Relaxed structures: AuCu7

In AuCu7, every Au atom was replaced by Zn, Ag or Hg. Each began in the structure of AuCu7, and the atoms and the lattice relaxed within its symmetry.

AuCu7 (Fm-3m), relaxed in PBEsol (VASP):
{"group": "Fm-3m", "cell": {"a": 7.304}, "sites": [["Au", "4b", 0, 0, 0.5], ["Cu", "4a", 0, 0, 0], ["Cu", "24d", 0, 0.25, 0.25]]}

AuCu7 (Fm-3m), relaxed in LDA (GPAW):
{"group": "Fm-3m", "cell": {"a": 7.24}, "sites": [["Au", "4b", 0, 0, 0.5], ["Cu", "4a", 0, 0, 0], ["Cu", "24d", 0, 0.25, 0.25]]}

AuCu7 (Fm-3m), relaxed in OFR2 (VASP):
{"group": "Fm-3m", "cell": {"a": 7.303}, "sites": [["Au", "4b", 0, 0, 0.5], ["Cu", "4a", 0, 0, 0], ["Cu", "24d", 0, 0.25, 0.25]]}

AuCu7 (Fm-3m), relaxed in WC (SIESTA):
{"group": "Fm-3m", "cell": {"a": 7.308}, "sites": [["Au", "4b", 0, 0, 0.5], ["Cu", "4a", 0, 0, 0], ["Cu", "24d", 0, 0.25, 0.25]]}

ZnCu7 (Fm-3m), relaxed in PBEsol (VASP):
{"group": "Fm-3m", "cell": {"a": 7.183}, "sites": [["Cu", "4a", 0, 0, 0], ["Cu", "24d", 0, 0.25, 0.25], ["Zn", "4b", 0, 0, 0.5]]}

ZnCu7 (Fm-3m), relaxed in LDA (GPAW):
{"group": "Fm-3m", "cell": {"a": 7.098}, "sites": [["Cu", "4a", 0, 0, 0], ["Cu", "24d", 0, 0.25, 0.25], ["Zn", "4b", 0, 0, 0.5]]}

ZnCu7 (Fm-3m), relaxed in OFR2 (VASP):
{"group": "Fm-3m", "cell": {"a": 7.179}, "sites": [["Cu", "4a", 0, 0, 0], ["Cu", "24d", 0, 0.25, 0.25], ["Zn", "4b", 0, 0, 0.5]]}

AgCu7 (Fm-3m), relaxed in PBEsol (VASP):
{"group": "Fm-3m", "cell": {"a": 7.288}, "sites": [["Ag", "4b", 0, 0, 0.5], ["Cu", "4a", 0, 0, 0], ["Cu", "24d", 0, 0.25, 0.25]]}

AgCu7 (Fm-3m), relaxed in LDA (GPAW):
{"group": "Fm-3m", "cell": {"a": 7.205}, "sites": [["Ag", "4b", 0, 0, 0.5], ["Cu", "4a", 0, 0, 0], ["Cu", "24d", 0, 0.25, 0.25]]}

AgCu7 (Fm-3m), relaxed in OFR2 (VASP):
{"group": "Fm-3m", "cell": {"a": 7.285}, "sites": [["Ag", "4b", 0, 0, 0.5], ["Cu", "4a", 0, 0, 0], ["Cu", "24d", 0, 0.25, 0.25]]}

AgCu7 (Fm-3m), relaxed in WC (SIESTA):
{"group": "Fm-3m", "cell": {"a": 7.284}, "sites": [["Ag", "4b", 0, 0, 0.5], ["Cu", "4a", 0, 0, 0], ["Cu", "24d", 0, 0.25, 0.25]]}

HgCu7 (Fm-3m), relaxed in PBEsol (VASP):
{"group": "Fm-3m", "cell": {"a": 7.379}, "sites": [["Cu", "4a", 0, 0, 0], ["Cu", "24d", 0, 0.25, 0.25], ["Hg", "4b", 0, 0, 0.5]]}

HgCu7 (Fm-3m), relaxed in LDA (GPAW):
{"group": "Fm-3m", "cell": {"a": 7.293}, "sites": [["Cu", "4a", 0, 0, 0], ["Cu", "24d", 0, 0.25, 0.25], ["Hg", "4b", 0, 0, 0.5]]}

HgCu7 (Fm-3m), relaxed in r2SCAN (VASP):
{"group": "Fm-3m", "cell": {"a": 7.416}, "sites": [["Cu", "4a", 0, 0, 0], ["Cu", "24d", 0, 0.25, 0.25], ["Hg", "4b", 0, 0, 0.5]]}

HgCu7 (Fm-3m), relaxed in OFR2 (VASP):
{"group": "Fm-3m", "cell": {"a": 7.374}, "sites": [["Cu", "4a", 0, 0, 0], ["Cu", "24d", 0, 0.25, 0.25], ["Hg", "4b", 0, 0, 0.5]]}
